Relaxed structures: SrIn4

In SrIn4, every In atom was replaced by Ga, Cd, Sn or Pb. Each began in the structure of SrIn4, and the atoms and the lattice relaxed within its symmetry.

SrIn4 (I4/mmm), relaxed in r2SCAN+rVV10:
{"group": "I4/mmm", "cell": {"a": 4.877, "c": 12.043}, "sites": [["In", "4d", 0, 0.5, 0.25], ["In", "4e", 0, 0, 0.3854], ["Sr", "2a", 0, 0, 0]]}

SrGa4 (I4/mmm), relaxed in r2SCAN+rVV10:
{"group": "I4/mmm", "cell": {"a": 4.404, "c": 10.638}, "sites": [["Ga", "4d", 0, 0.5, 0.25], ["Ga", "4e", 0, 0, 0.3825], ["Sr", "2a", 0, 0, 0]]}

SrGa4 (I4/mmm), relaxed in HSE06:
{"group": "I4/mmm", "cell": {"a": 4.467, "c": 10.733}, "sites": [["Ga", "4d", 0, 0.5, 0.25], ["Ga", "4e", 0, 0, 0.3824], ["Sr", "2a", 0, 0, 0]]}

SrCd4 (I4/mmm), relaxed in r2SCAN:
{"group": "I4/mmm", "cell": {"a": 4.586, "c": 12.684}, "sites": [["Cd", "4d", 0, 0.5, 0.25], ["Cd", "4e", 0, 0, 0.3899], ["Sr", "2a", 0, 0, 0]]}

SrCd4 (I4/mmm), relaxed in r2SCAN+rVV10:
{"group": "I4/mmm", "cell": {"a": 4.54, "c": 12.646}, "sites": [["Cd", "4d", 0, 0.5, 0.25], ["Cd", "4e", 0, 0, 0.3903], ["Sr", "2a", 0, 0, 0]]}

SrCd4 (I4/mmm), relaxed in HSE06:
{"group": "I4/mmm", "cell": {"a": 4.63, "c": 12.851}, "sites": [["Cd", "4d", 0, 0.5, 0.25], ["Cd", "4e", 0, 0, 0.3905], ["Sr", "2a", 0, 0, 0]]}

SrSn4 (I4/mmm), relaxed in PBEsol:
{"group": "I4/mmm", "cell": {"a": 5.57, "c": 9.938}, "sites": [["Sn", "4d", 0, 0.5, 0.25], ["Sn", "4e", 0, 0, 0.3566], ["Sr", "2a", 0, 0, 0]]}

SrSn4 (I4/mmm), relaxed in r2SCAN+rVV10:
{"group": "I4/mmm", "cell": {"a": 5.593, "c": 9.915}, "sites": [["Sn", "4d", 0, 0.5, 0.25], ["Sn", "4e", 0, 0, 0.3562], ["Sr", "2a", 0, 0, 0]]}

SrSn4 (I4/mmm), relaxed in HSE06:
{"group": "I4/mmm", "cell": {"a": 5.599, "c": 10.008}, "sites": [["Sn", "4d", 0, 0.5, 0.25], ["Sn", "4e", 0, 0, 0.3564], ["Sr", "2a", 0, 0, 0]]}

SrPb4 (I4/mmm), unstable to distortion according to a learned potential, relaxed in PBEsol:
{"group": "I4/mmm", "cell": {"a": 4.841, "c": 14.705}, "sites": [["Pb", "4d", 0, 0.5, 0.25], ["Pb", "4e", 0, 0, 0.3976], ["Sr", "2a", 0, 0, 0]]}

SrPb4 (I4/mmm), unstable to distortion according to a learned potential, relaxed in r2SCAN+rVV10:
{"group": "I4/mmm", "cell": {"a": 4.848, "c": 14.79}, "sites": [["Pb", "4d", 0, 0.5, 0.25], ["Pb", "4e", 0, 0, 0.3981], ["Sr", "2a", 0, 0, 0]]}

SrPb4 (I4/mmm), unstable to distortion according to a learned potential, relaxed in HSE06:
{"group": "I4/mmm", "cell": {"a": 4.947, "c": 14.614}, "sites": [["Pb", "4d", 0, 0.5, 0.25], ["Pb", "4e", 0, 0, 0.3961], ["Sr", "2a", 0, 0, 0]]}

SrCd4 (I4/mmm), held on the lattice of SrIn4, relaxed in r2SCAN:
{"group": "I4/mmm", "cell": {"a": 4.915, "c": 12.096}, "sites": [["Cd", "4d", 0, 0.5, 0.25], ["Cd", "4e", 0, 0, 0.3826], ["Sr", "2a", 0, 0, 0]]}

SrCd4 (I4/mmm), held on the lattice of SrIn4, relaxed in PBEsol:
{"group": "I4/mmm", "cell": {"a": 4.866, "c": 12.026}, "sites": [["Cd", "4d", 0, 0.5, 0.25], ["Cd", "4e", 0, 0, 0.3833], ["Sr", "2a", 0, 0, 0]]}

SrCd4 (I4/mmm), held on the lattice of SrIn4, relaxed in r2SCAN+rVV10:
{"group": "I4/mmm", "cell": {"a": 4.878, "c": 12.042}, "sites": [["Cd", "4d", 0, 0.5, 0.25], ["Cd", "4e", 0, 0, 0.3828], ["Sr", "2a", 0, 0, 0]]}

SrCd4 (I4/mmm), held on the lattice of SrIn4, relaxed in HSE06:
{"group": "I4/mmm", "cell": {"a": 4.942, "c": 12.093}, "sites": [["Cd", "4d", 0, 0.5, 0.25], ["Cd", "4e", 0, 0, 0.3826], ["Sr", "2a", 0, 0, 0]]}
